Tetragonal LaPtAuAl2 from first principles

The starting structure is a calculated one from the Open Quantum Materials Database.

How was it computed?
Structure relaxed by r2SCAN in our DFT code. Also run on that structure: the hybrid HSE06 (our DFT code). Relaxed separately: PBEsol (our DFT code).

Computing times, on virtual CPUs of a shared AMD EPYC server
Method | k-points | One run
r2SCAN (our DFT code) | 8×8×3 | 50 s on 1 CPU
r2SCAN (VASP) | 8×8×3 | not given
PBEsol (our DFT code) | 8×8×3 | 27 s on 1 CPU
r2SCAN+SOC (our DFT code) | 8×8×3 | 76 s on 2 CPUs
HSE06 (our DFT code) | 8×8×3 | 51 s on 6 CPUs
One run is the wall time to compute the 10-atom cell from scratch, at fixed geometry with those k-points, plus any analysis of its bands, orbitals and charges, which differs between methods.

HSE06 tends to make a metal's bands too wide and its moments too large, so a GGA is often nearer to measurement. The density of states is a broadened average over interpolated bands, and can be 20% or more from the value at the Fermi level itself.

Where are the atoms?
The crystal is tetragonal (P4/nmm). Its primitive cell in JSON:
{"lattice_angstrom": [[4.407, 0.0, 0.0], [0.0, 4.407, 0.0], [0.0, 0.0, 10.402]], "species": ["Al", "Al", "Al", "Al", "La", "La", "Pt", "Pt", "Au", "Au"], "fractional": [[0.0, 0.0, 0.5], [0.5, 0.5, 0.5], [0.5, 0.0, 0.864], [0.0, 0.5, 0.136], [0.5, 0.0, 0.2562], [0.0, 0.5, 0.7438], [0.5, 0.0, 0.6256], [0.0, 0.5, 0.3744], [0.0, 0.0, 0.0], [0.5, 0.5, 0.0]]}

What does the calculation predict?
Formation energy (eV/atom): r2SCAN gives −1.026, PBEsol gives −0.941
Volume per atom (Å³): r2SCAN gives 20.20, PBEsol gives 19.78
Bulk modulus (GPa): PBEsol gives 116
Density of states at E_F (states/eV per atom): r2SCAN gives 0.59, HSE06 gives 0.50, PBEsol gives 0.64
Shear modulus (GPa): PBEsol gives 27
Debye temperature from elasticity (K): PBEsol gives 208

It has no band gap in r2SCAN. It has none in HSE06 either. MS-B86bl in the program VASP has no result, as it failed a test of convergence.

What is known of its stability?
At 0 K, PBEsol finds no imaginary vibration at the zone centre.